Orthorhombic Nb2WCo5 from first principles

This crystal was modelled from Nb2WMo5 (Imm2; itself made from Mo by substitution) by replacing Mo by Co.

We optimised the atoms and lattice with plane-wave r2SCAN in our DFT code, keeping the symmetry. We then ran the hybrid HSE06 (our DFT code) on the result. For comparison we relaxed it with PBEsol (our DFT code) and the machine-learned potential MACE-MPA-0.

Computing times, on virtual CPUs of a shared AMD EPYC server
Method | k-points | One run
r2SCAN (our DFT code) | 12×12×12 | 2.7 min on 2 CPUs
r2SCAN (VASP) | 12×12×12 | not given
PBEsol (our DFT code) | 12×12×12 | 2.8 min on 1 CPU
r2SCAN+rVV10 (our DFT code) | 12×12×12 | 96 s on 2 CPUs
HSE06 (our DFT code) | 10×10×10 | 95 s on 16 CPUs
MACE-MPA-0 | n/a | under 1 s on 1 CPU
One run is the wall time to compute the 8-atom cell from scratch, at fixed geometry with those k-points, plus any analysis of its bands, orbitals and charges, which differs between methods.

The cell's proportions changed by 43% as it relaxed. The properties listed below are for a state with no moment on Co. HSE06 tends to make a metal's bands too wide and its moments too large, so a GGA is often nearer to measurement. The density of states is a broadened average over interpolated bands, and can be 20% or more from the value at the Fermi level itself.

{"space_group": "Imm2 (No. 44)", "abc_angstrom": [3.611, 3.665, 15.245], "angles": [90, 90, 90], "sites": [["Nb", "2a", 0, 0, 0.0025], ["Nb", "2b", 0.5, 0, 0.3624], ["Co", "2a", 0, 0, 0.5037], ["Co", "2b", 0.5, 0, 0.1306], ["Co", "2a", 0, 0, 0.7474], ["Co", "2a", 0, 0, 0.2462], ["Co", "2b", 0, 0.5, 0.37], ["W", "2b", 0, 0.5, 0.1373]]}

Formation energy (eV/atom): r2SCAN gives 0.132, PBEsol gives −0.060, MACE-MPA-0 gives −0.027
Volume per atom (Å³): r2SCAN gives 12.61, PBEsol gives 12.44, MACE-MPA-0 gives 13.02
Bulk modulus (GPa): MACE-MPA-0 gives 217
Density of states at E_F (states/eV per atom): r2SCAN gives 1.09, HSE06 gives 0.64, PBEsol gives 1.18

It has no band gap in r2SCAN, and the states at the Fermi level are mainly Co d. It has none in HSE06 either.

At 0 K, MACE-MPA-0 finds no imaginary vibration in a supercell of 32 atoms. In r2SCAN it is unstable against its elements.